Computed properties of SrPd2Ga2 (I4/mmm)

This crystal was modelled from SrPd2Ge2 (I4/mmm) by replacing Ge by Ga.

The geometry is from r2SCAN (VASP, 500 eV cutoff) under symmetry constraints. Values from PBE (VASP), the machine-learned potential MACE-MPA-0 and LDA (GPAW) follow a separate relaxation.

Computing times, on virtual CPUs of a shared server
Method | k-points | One run
r2SCAN (VASP) | 9×9×9 | not given
r2SCAN (GPAW) | 9×9×9 | 7.8 min on 8 CPUs
PBE (VASP) | 9×9×9 | not given
LDA (GPAW) | 9×9×9 | 4.3 min on 2 CPUs
MS2 (VASP) | 9×9×9 | not given
MACE-MPA-0 | n/a | under 1 s on 1 CPU
One run is the wall time to compute the 5-atom cell from scratch, at fixed geometry with those k-points, plus any analysis of its bands, orbitals and charges, which differs between methods.

The density of states is a broadened average over interpolated bands, and can be 20% or more from the value at the Fermi level itself.

{"space_group": "I4/mmm (No. 139)", "abc_angstrom": [4.433, 4.433, 10.272], "angles": [90, 90, 90], "sites": [["Ga", "4e", 0, 0, 0.3674], ["Sr", "2a", 0, 0, 0], ["Pd", "4d", 0, 0.5, 0.25]]}

Property | r2SCAN | PBE | MACE-MPA-0 | LDA
Formation energy (eV/atom) | −0.746 | −0.697 | −0.725 | −0.735
Volume per atom (Å³) | 20.19 | 20.80 | 20.86 | 18.83
Bulk modulus (GPa) | n/a | 63 | 58 | n/a
Density of states at E_F (states/eV per atom) | 0.53 | 0.55 | n/a | 0.58
Shear modulus (GPa) | n/a | 14 | 22 | n/a
Debye temperature from elasticity (K) | n/a | 171 | 213 | n/a
Highest phonon at Γ (cm⁻¹) | n/a | 194 | 172 | n/a

It has no band gap in r2SCAN, and the states at the Fermi level are mainly Pd d and Ga p.

At 0 K, PBE finds no imaginary vibration at the zone centre.